Relaxed structures: HfS3

Sheets with different numbers of (001) layers were taken from layered HfS3, stacked as in the bulk. Each sheet stands free in vacuum, and its atoms and in-plane lattice relaxed.

A sheet of HfS3 (P21/m), 1 layer, relaxed in PBE+D3(BJ) (VASP):
8
Lattice="3.573 0 0 0 5.0598 0 0 0 18.8869" pbc="T T F"
S 0.893 0.772 6.511
S 0.893 2.861 6.511
Hf 2.68 1.816 8.065
S 2.68 4.346 8.963
S 0.893 1.816 9.924
Hf 0.893 4.346 10.822
S 2.68 0.331 12.376
S 2.68 3.302 12.376

A sheet of HfS3 (P21/m), 2 layers, relaxed in PBE+D3(BJ) (VASP):
16
Lattice="3.5725 0 0 0 5.0519 0 0 0 27.6945" pbc="T T F"
S 0.893 0.776 6.499
S 0.893 2.866 6.5
Hf 2.679 1.82 8.054
S 2.679 4.347 8.952
S 0.893 1.82 9.914
Hf 0.893 4.347 10.811
S 2.679 3.288 12.342
S 2.679 0.322 12.377
S 0.893 1.88 15.317
S 0.893 3.967 15.352
Hf 2.679 2.907 16.884
S 2.679 0.382 17.781
S 0.893 2.907 18.743
Hf 0.893 0.382 19.641
S 2.679 1.426 21.195
S 2.679 4.388 21.194
